Computed properties of GeIn2S2Te2 (I-4m2)

GeIn2S2Te2 was built from GeSb2S2Te2 (I-4m2; itself made from GeSb2Te4 by substitution) by replacing Sb by As, then replacing As by In.

How was it computed?
The DFT code relaxed the cell in PBE, with the DFT code's soft PAW datasets, plane waves to 420 eV, Gaussian smearing of 0.1 eV. A copy was also relaxed with the machine-learned potential MACE-MPA-0.

Computing times, on virtual CPUs of a shared Intel Xeon (Granite Rapids) server
Method | k-points | One run
PBE | 9×9×9 | 2.9 min on 1 CPU
r2SCAN | 9×9×9 | 2.4 min on 1 CPU
HSE06 | 5×5×5 | 2.1 min on 4 CPUs
MACE-MPA-0 | n/a | under 1 s on 1 CPU
One run is the wall time to compute the 7-atom cell from scratch, at fixed geometry with those k-points, plus any analysis of its bands, orbitals and charges, which differs between methods.

A machine-learned potential finds that this structure, once disturbed, distorts and gains at least 125 meV per atom. The density of states is a broadened average over interpolated bands, and can be 20% or more from the value at the Fermi level itself. The orbitals' densities at the program's own Fermi level add up to more than the PBE density of states. Two such values in three are over 10% too low, and some by half. The formation energy's elemental references include the S8 molecule.

Where are the atoms?
data_GeIn2S2Te2
_symmetry_space_group_name_H-M 'I-4m2'
_symmetry_Int_Tables_number 119
_cell_length_a 5.979
_cell_length_b 5.979
_cell_length_c 10.346
_cell_angle_alpha 90
_cell_angle_beta 90
_cell_angle_gamma 90
loop_
_atom_site_label
_atom_site_fract_x
_atom_site_fract_y
_atom_site_fract_z
S1 0 0 0.2471
Ge1 0 0 0
In1 0 0 0.5
In2 0.5 0 0.25
Te1 0 0.5 0.0233

What does the calculation predict?
Property | Method and value
Formation energy (eV/atom) | PBE gives −0.171, MACE-MPA-0 gives −0.190
Volume per atom (Å³) | PBE gives 26.42, MACE-MPA-0 gives 26.60
Density of states at E_F (states/eV per atom) | PBE gives 0.26

It has no band gap in PBE, and the states at the Fermi level are mainly S p and Te p.

What is known of its stability?
At 0 K, MACE-MPA-0 finds it unstable, with imaginary vibration at the zone centre (down to 131i cm⁻¹).